Relaxed structures: TiTa2Ge2Si4

One point defect at a time was put into TiTa2Ge2Si4: Ti-on-Si antisite (next to 5 Si, 2 Ta and 3 Ti); Si vacancy (next to 2 Ge, 7 Si, 2 Ta and 3 Ti); Ta vacancy. The perfect cell has 27 atoms. Its lattice was held, and the atoms relaxed.

A neutral Ti-on-Si antisite (next to 5 Si, 2 Ta and 3 Ti) in TiTa2Ge2Si4 (C2), 27-atom cell, relaxed in PBE (Quantum ESPRESSO):
27
Lattice="-2.412 -4.2009 -6.6673 -2.412 4.2009 -6.6673 4.8428 0 -6.6742" pbc="T T T"
Ta 1.237 -2.09 -15.56
Si -1.134 -0.689 -15.535
Ge 1.237 0.667 -15.533
Si -0.01 1.353 -13.373
Si 0.024 -1.309 -13.347
Ti -2.406 -0.14 -13.337
Ti 2.391 -0.012 -13.342
Si 2.419 2.892 -13.334
Si 1.146 -0.67 -11.179
Ge 1.206 -3.534 -11.148
Ta -1.238 -2.045 -11.14
Si -3.677 -0.689 -11.139
Ge -1.241 0.756 -11.146
Ta 1.207 2.111 -11.121
Ta 1.299 -2.077 -8.976
Ge -1.158 -3.445 -8.861
Si -1.148 -0.66 -8.864
Ge 1.208 0.666 -8.863
Ta -1.161 2.156 -8.866
Si 3.709 -0.67 -8.835
Ti 0.006 -1.514 -6.67
Ti 2.464 -0.012 -6.671
Si 0.006 1.273 -6.67
Si -2.389 -2.848 -6.634
Si 1.16 -0.66 -4.475
Ge -1.196 0.666 -4.477
Ta -1.287 -2.077 -4.363

A neutral Si vacancy (next to 2 Ge, 7 Si, 2 Ta and 3 Ti) in TiTa2Ge2Si4 (C2), 27-atom cell, relaxed in PBE (Quantum ESPRESSO):
{"group": "C2", "cell": {"a": 14.18, "b": 8.402, "c": 8.246, "beta": 124.15}, "sites": [["Ge", "4c", 0.0273, 0.5778, 0.737], ["Ge", "4c", 0.1373, 0.0864, 0.6076], ["Ge", "4c", 0.195, 0.086, 0.0604], ["Si", "2a", 0, 0.8242, 0], ["Si", "4c", 0.0255, 0.2537, 0.7268], ["Si", "4c", 0.139, 0.7453, 0.6128], ["Si", "4c", 0.161, 0.3326, 0.3205], ["Si", "4c", 0.1672, 0.0104, 0.3346], ["Si", "4c", 0.1868, 0.7438, 0.0547], ["Ta", "4c", 0.0272, 0.9161, 0.7245], ["Ta", "4c", 0.1398, 0.4139, 0.6096], ["Ta", "4c", 0.1994, 0.4129, 0.0566], ["Ti", "2a", 0, 0.1638, 0], ["Ti", "4c", 0.1714, 0.6729, 0.3424]]}

A neutral Ta vacancy in TiTa2Ge2Si4 (C2), 27-atom cell, relaxed in PBE (Quantum ESPRESSO):
26
Lattice="-2.412 -4.2009 -6.6673 -2.412 4.2009 -6.6673 4.8428 0 -6.6742" pbc="T T T"
Ge 1.22 0.776 -15.68
Ta 1.232 -2.09 -15.581
Si -1.16 -0.68 -15.529
Ti -2.406 -0.031 -13.371
Si 0.038 -1.315 -13.34
Si 0.021 1.329 -13.333
Si 2.421 2.896 -13.333
Si -3.629 -0.776 -11.187
Si 1.127 -0.664 -11.151
Ge 1.29 -3.464 -11.124
Ta -1.216 -2.108 -11.132
Ge -1.231 0.71 -11.134
Ta 1.231 2.134 -11.125
Ge -1.226 -3.524 -8.888
Si 3.652 -0.768 -8.862
Si -1.16 -0.685 -8.863
Ge 1.213 0.673 -8.87
Ta 1.21 -2.077 -8.846
Ta -1.186 2.117 -8.837
Ti -2.424 0.006 -6.701
Si -0.011 1.344 -6.652
Si -2.313 -2.761 -6.609
Si -0.076 -1.408 -6.607
Ti 2.43 -0.01 -6.633
Si 1.202 -0.704 -4.474
Ge -1.205 0.565 -4.461
